Relaxed structures: Mg2ZnN2

In Mg2ZnN2, every Zn atom was replaced by Ni, Cu, Cd or Hg. Each began in the structure of Mg2ZnN2, and the atoms and the lattice relaxed within its symmetry.

Mg2ZnN2 (C2/m), relaxed in r2SCANh:
{"group": "C2/m", "cell": {"a": 11.121, "b": 3.857, "c": 7.385, "beta": 123.52}, "sites": [["Mg", "4i", 0.0533, 0, 0.2291], ["Mg", "4i", 0.1629, 0.5, 0], ["N", "4i", 0.0241, 0.5, 0.3094], ["N", "4i", 0.18, 0, 0.0998], ["Zn", "4i", 0.1399, 0.5, 0.6179]]}

Mg2ZnN2 (C2/m), relaxed in HSE06:
{"group": "C2/m", "cell": {"a": 11.172, "b": 3.851, "c": 7.423, "beta": 123.43}, "sites": [["Mg", "4i", 0.0533, 0, 0.2282], ["Mg", "4i", 0.1624, 0.5, 0.9987], ["N", "4i", 0.024, 0.5, 0.3096], ["N", "4i", 0.1804, 0, 0.1009], ["Zn", "4i", 0.1392, 0.5, 0.618]]}

Mg2NiN2 (C2/m), relaxed in r2SCAN:
{"group": "C2/m", "cell": {"a": 10.411, "b": 4.103, "c": 6.679, "beta": 122.65}, "sites": [["Mg", "4i", 0.0444, 0, 0.245], ["Mg", "4i", 0.1811, 0.5, 0.0608], ["N", "4i", 0.0269, 0.5, 0.3049], ["N", "4i", 0.1783, 0, 0.0997], ["Ni", "4i", 0.126, 0.5, 0.6235]]}

Mg2NiN2 (C2/m), relaxed in PBEsol:
{"group": "C2/m", "cell": {"a": 10.17, "b": 4.171, "c": 6.461, "beta": 121.08}, "sites": [["Mg", "4i", 0.0397, 0, 0.247], ["Mg", "4i", 0.179, 0.5, 0.0731], ["N", "4i", 0.0294, 0.5, 0.2988], ["N", "4i", 0.1797, 0, 0.0995], ["Ni", "4i", 0.127, 0.5, 0.6235]]}

Mg2NiN2 (C2/m), relaxed in r2SCAN+rVV10:
{"group": "C2/m", "cell": {"a": 10.231, "b": 4.139, "c": 6.51, "beta": 121.41}, "sites": [["Mg", "4i", 0.0408, 0, 0.2453], ["Mg", "4i", 0.1797, 0.5, 0.0693], ["N", "4i", 0.0288, 0.5, 0.3001], ["N", "4i", 0.1792, 0, 0.0996], ["Ni", "4i", 0.1264, 0.5, 0.6232]]}

Mg2NiN2 (C2/m), relaxed in HSE06:
{"group": "C2/m", "cell": {"a": 10.564, "b": 4.039, "c": 6.883, "beta": 123.92}, "sites": [["Mg", "4i", 0.0486, 0, 0.2432], ["Mg", "4i", 0.1811, 0.5, 0.0488], ["N", "4i", 0.0274, 0.5, 0.3144], ["N", "4i", 0.1774, 0, 0.099], ["Ni", "4i", 0.1245, 0.5, 0.6241]]}

Mg2CuN2 (C2/m), relaxed in r2SCAN:
{"group": "C2/m", "cell": {"a": 10.608, "b": 4.005, "c": 6.996, "beta": 122.19}, "sites": [["Cu", "4i", 0.1401, 0.5, 0.6101], ["Mg", "4i", 0.0444, 0, 0.2348], ["Mg", "4i", 0.1731, 0.5, 0.0264], ["N", "4i", 0.0177, 0.5, 0.3038], ["N", "4i", 0.178, 0, 0.0979]]}

Mg2CuN2 (C2/m), relaxed in PBEsol:
{"group": "C2/m", "cell": {"a": 10.48, "b": 4.049, "c": 6.883, "beta": 121.63}, "sites": [["Cu", "4i", 0.1405, 0.5, 0.61], ["Mg", "4i", 0.0423, 0, 0.2368], ["Mg", "4i", 0.1736, 0.5, 0.0347], ["N", "4i", 0.018, 0.5, 0.3007], ["N", "4i", 0.1785, 0, 0.0982]]}

Mg2CuN2 (C2/m), relaxed in r2SCAN+rVV10:
{"group": "C2/m", "cell": {"a": 10.539, "b": 4.011, "c": 6.937, "beta": 121.88}, "sites": [["Cu", "4i", 0.1406, 0.5, 0.6099], ["Mg", "4i", 0.0433, 0, 0.2351], ["Mg", "4i", 0.1733, 0.5, 0.0294], ["N", "4i", 0.0177, 0.5, 0.3025], ["N", "4i", 0.1779, 0, 0.0977]]}

Mg2CuN2 (C2/m), relaxed in HSE06:
{"group": "C2/m", "cell": {"a": 10.675, "b": 3.979, "c": 7.061, "beta": 122.41}, "sites": [["Cu", "4i", 0.1404, 0.5, 0.6105], ["Mg", "4i", 0.0445, 0, 0.2322], ["Mg", "4i", 0.1723, 0.5, 0.0208], ["N", "4i", 0.0183, 0.5, 0.3072], ["N", "4i", 0.1778, 0, 0.098]]}

Mg2CdN2 (C2/m), relaxed in r2SCAN:
{"group": "C2/m", "cell": {"a": 11.387, "b": 3.865, "c": 7.657, "beta": 120.53}, "sites": [["Cd", "4i", 0.1528, 0.5, 0.6067], ["Mg", "4i", 0.0426, 0, 0.2086], ["Mg", "4i", 0.1618, 0.5, 0.9915], ["N", "4i", 0.0178, 0.5, 0.2897], ["N", "4i", 0.173, 0, 0.0865]]}

Mg2CdN2 (C2/m), relaxed in PBEsol:
{"group": "C2/m", "cell": {"a": 11.278, "b": 3.914, "c": 7.519, "beta": 119.97}, "sites": [["Cd", "4i", 0.1537, 0.5, 0.6061], ["Mg", "4i", 0.0402, 0, 0.2102], ["Mg", "4i", 0.1626, 0.5, 0.999], ["N", "4i", 0.0171, 0.5, 0.288], ["N", "4i", 0.1731, 0, 0.087]]}

Mg2CdN2 (C2/m), relaxed in r2SCAN+rVV10:
{"group": "C2/m", "cell": {"a": 11.307, "b": 3.87, "c": 7.596, "beta": 120.18}, "sites": [["Cd", "4i", 0.1536, 0.5, 0.6062], ["Mg", "4i", 0.0413, 0, 0.2086], ["Mg", "4i", 0.1621, 0.5, 0.9938], ["N", "4i", 0.0173, 0.5, 0.2888], ["N", "4i", 0.1728, 0, 0.0863]]}

Mg2CdN2 (C2/m), relaxed in HSE06:
{"group": "C2/m", "cell": {"a": 11.414, "b": 3.852, "c": 7.684, "beta": 120.73}, "sites": [["Cd", "4i", 0.1516, 0.5, 0.6079], ["Mg", "4i", 0.0428, 0, 0.208], ["Mg", "4i", 0.1613, 0.5, 0.9903], ["N", "4i", 0.0185, 0.5, 0.2912], ["N", "4i", 0.1735, 0, 0.0877]]}

Mg2HgN2 (C2/m), relaxed in PBEsol:
{"group": "C2/m", "cell": {"a": 11.69, "b": 3.915, "c": 7.645, "beta": 122.89}, "sites": [["Hg", "4i", 0.1654, 0.5, 0.598], ["Mg", "4i", 0.046, 0, 0.2093], ["Mg", "4i", 0.1618, 0.5, 0.9866], ["N", "4i", 0.0282, 0.5, 0.2838], ["N", "4i", 0.1749, 0, 0.0829]]}

Mg2HgN2 (C2/m), relaxed in r2SCAN+rVV10:
{"group": "C2/m", "cell": {"a": 11.71, "b": 3.872, "c": 7.712, "beta": 123.07}, "sites": [["Hg", "4i", 0.1656, 0.5, 0.5981], ["Mg", "4i", 0.0474, 0, 0.208], ["Mg", "4i", 0.1611, 0.5, 0.9814], ["N", "4i", 0.0289, 0.5, 0.2845], ["N", "4i", 0.1745, 0, 0.0819]]}

Mg2HgN2 (C2/m), relaxed in r2SCANh:
{"group": "C2/m", "cell": {"a": 11.842, "b": 3.849, "c": 7.815, "beta": 123.97}, "sites": [["Hg", "4i", 0.1654, 0.5, 0.5982], ["Mg", "4i", 0.049, 0, 0.2068], ["Mg", "4i", 0.1602, 0.5, 0.9765], ["N", "4i", 0.0314, 0.5, 0.2858], ["N", "4i", 0.1755, 0, 0.0827]]}

Mg2HgN2 (C2/m), relaxed in HSE06:
{"group": "C2/m", "cell": {"a": 11.925, "b": 3.848, "c": 7.86, "beta": 124.34}, "sites": [["Hg", "4i", 0.1648, 0.5, 0.5978], ["Mg", "4i", 0.0494, 0, 0.2062], ["Mg", "4i", 0.16, 0.5, 0.9757], ["N", "4i", 0.0323, 0.5, 0.286], ["N", "4i", 0.1767, 0, 0.0843]]}

Mg2CdN2 (C2/m), held on the lattice of Mg2ZnN2, relaxed in r2SCAN:
{"group": "C2/m", "cell": {"a": 11.134, "b": 3.872, "c": 7.378, "beta": 123.51}, "sites": [["Cd", "4i", 0.1552, 0.5, 0.6077], ["Mg", "4i", 0.0427, 0, 0.2091], ["Mg", "4i", 0.1655, 0.5, 0.0046], ["N", "4i", 0.0264, 0.5, 0.2816], ["N", "4i", 0.1699, 0, 0.0753]]}

Mg2CdN2 (C2/m), held on the lattice of Mg2ZnN2, relaxed in PBEsol:
{"group": "C2/m", "cell": {"a": 11.045, "b": 3.917, "c": 7.281, "beta": 123.11}, "sites": [["Cd", "4i", 0.1551, 0.5, 0.6077], ["Mg", "4i", 0.0418, 0, 0.2114], ["Mg", "4i", 0.1661, 0.5, 0.0119], ["N", "4i", 0.0272, 0.5, 0.2795], ["N", "4i", 0.1702, 0, 0.0749]]}

Mg2CdN2 (C2/m), held on the lattice of Mg2ZnN2, relaxed in r2SCAN+rVV10:
{"group": "C2/m", "cell": {"a": 11.068, "b": 3.879, "c": 7.33, "beta": 123.33}, "sites": [["Cd", "4i", 0.1553, 0.5, 0.6077], ["Mg", "4i", 0.0423, 0, 0.2096], ["Mg", "4i", 0.1657, 0.5, 0.0072], ["N", "4i", 0.0269, 0.5, 0.2805], ["N", "4i", 0.1699, 0, 0.0746]]}

Mg2CdN2 (C2/m), held on the lattice of Mg2ZnN2, relaxed in HSE06:
{"group": "C2/m", "cell": {"a": 11.171, "b": 3.851, "c": 7.423, "beta": 123.44}, "sites": [["Cd", "4i", 0.1546, 0.5, 0.6086], ["Mg", "4i", 0.0421, 0, 0.2078], ["Mg", "4i", 0.1646, 0.5, 0.0014], ["N", "4i", 0.0254, 0.5, 0.2846], ["N", "4i", 0.1704, 0, 0.0776]]}
